Computed properties of Li2SnPbI6 (P4/mmm)

Li2SnPbI6 was modelled from CsSnI3 (Pm-3m) by replacing 50% of the Sn by Pb in an ordered pattern, then replacing Cs by Na, then replacing Na by Li.

Structure relaxed by PBEsol in the program VASP. Also run on that structure: the hybrid HSE06@PBE (GPAW). Relaxed separately: the machine-learned potential PET-MAD-S 1.6.

Computing times, on virtual CPUs of a shared server
Method | k-points | One run
PBEsol (VASP) | 3×3×4 | not given
HSE06@PBE (GPAW) | 2×2×2 | 68 s on 4 CPUs
PET-MAD-S 1.6 | n/a | under 1 s on 1 CPU
One run is the wall time to compute the 10-atom cell from scratch, at fixed geometry with those k-points, plus any analysis of its bands, orbitals and charges, which differs between methods.

A machine-learned potential finds that this structure, once disturbed, distorts and gains at least 290 meV per atom. Spin-orbit coupling is left out of the properties listed below, though the crystal holds I and Pb. The formation energy's elemental references include the I2 molecule.

The crystal is tetragonal (P4/mmm). Its primitive cell in extended XYZ format, in Å:
10
Lattice="0 -6.1406 -6.1406 0 -6.1406 6.1406 -6.1686 0 0" pbc="T T T"
Pb 0 0 0
Sn 0 -6.141 0
I -3.084 0 0
I -3.084 -6.141 0
I 0 -6.141 -3.039
I 0 -6.141 3.039
I 0 -9.18 0
I 0 -3.101 0
Li -3.084 -3.07 -3.07
Li -3.084 -3.07 3.07

At 0 K, PET-MAD-S 1.6 finds it unstable, with imaginary vibration at the zone centre (down to 164i cm⁻¹).

Band gap (eV): PBEsol gives 0.48, HSE06@PBE gives 0.92
Formation energy (eV/atom): PBEsol gives −0.676, PET-MAD-S 1.6 gives −0.737
Volume per atom (Å³): PBEsol gives 46.52, PET-MAD-S 1.6 gives 48.77
Harmonic-mean electron mass (m_e): PBEsol gives 0.093

In PBEsol the gap is direct; the valence edge is mainly I p and Sn s; the conduction edge is mainly Sn p and Pb p.